Relaxed structures: Ga5AlN5P

One point defect at a time was put into Ga5AlN5P: N vacancy (site 1 of 3); N vacancy (site 3 of 3); P-on-N antisite (site 3 of 3). The perfect cell has 24 atoms. Its lattice was held, and the atoms relaxed.

A neutral N vacancy (site 1 of 3) in Ga5AlN5P (R3), 24-atom cell, spin-polarized, relaxed in PBEsol (VASP):
23
Lattice="5.6821 0 0 -2.841 4.9208 0 -2.841 -1.6403 10.6828" pbc="T T T"
N 0 0 0.632
P 2.841 1.64 0.552
Al 0 0 2.567
Ga 2.841 1.64 2.783
Ga 0 3.281 3.115
N 3.898 0.053 3.329
N 0.938 1.518 3.329
N -1.995 3.349 3.329
Ga -1.734 0.228 5.306
Ga 1.064 1.388 5.306
Ga -2.171 3.305 5.306
P 0 3.281 5.906
N -2.841 1.64 6.021
N 0 0 6.101
Al -2.841 1.64 7.956
Ga 0 0 8.116
Ga 0 3.281 8.168
N -1.957 0.059 8.614
N 1.03 1.666 8.614
N -1.914 3.196 8.614
Ga -2.222 0.15 10.598
Ga -4.442 1.849 10.598
Ga -1.86 2.922 10.598

A neutral N vacancy (site 3 of 3) in Ga5AlN5P (R3), 24-atom cell, spin-polarized, relaxed in PBEsol (VASP):
23
Lattice="5.6821 0 0 -2.841 4.9208 0 -2.841 -1.6403 10.6828" pbc="T T T"
P 2.841 1.64 0.587
N 0 0 0.684
N 0 3.281 0.735
Al 0 0 2.633
Ga 2.841 1.64 2.822
Ga 0 3.281 2.774
N 3.879 0.017 3.296
N 0.917 1.553 3.296
N -1.954 3.35 3.296
Ga -1.8 0.316 5.274
Ga 1.173 1.401 5.274
Ga -2.214 3.204 5.274
P 0 3.281 5.904
N 0 0 6.072
Ga 0 0 8.064
Al -2.841 1.64 8.138
Ga 0 3.281 8.13
N -1.959 0.056 8.662
N 1.028 1.669 8.662
N -1.91 3.196 8.662
Ga -2.139 0.014 10.653
Ga -4.6 1.845 10.653
Ga -1.784 3.061 10.653

A neutral P-on-N antisite (site 3 of 3) in Ga5AlN5P (R3), 24-atom cell, relaxed in PBEsol (VASP):
24
Lattice="5.6821 0 0 -2.841 4.9208 0 -2.841 -1.6403 10.6828" pbc="T T T"
N 0 0 0.644
P 2.841 1.64 0.711
N 0 3.281 0.683
Al 0 0 2.538
Ga 0 3.281 2.659
Ga 2.841 1.64 2.936
N 3.901 -0.045 3.231
N 0.852 1.565 3.231
N -1.912 3.401 3.231
Ga -1.649 -0.031 5.165
Ga 0.798 1.443 5.165
Ga -1.99 3.508 5.165
P -2.841 1.64 5.96
P 0 3.281 6.02
N 0 0 6.095
Ga 0 0 8.087
Al -2.841 1.64 8.237
Ga 0 3.281 8.234
N -1.929 0.041 8.733
N 0.999 1.65 8.733
N -1.912 3.23 8.733
Ga -2.093 0.009 10.671
Ga -4.628 1.808 10.671
Ga -1.802 3.104 10.671
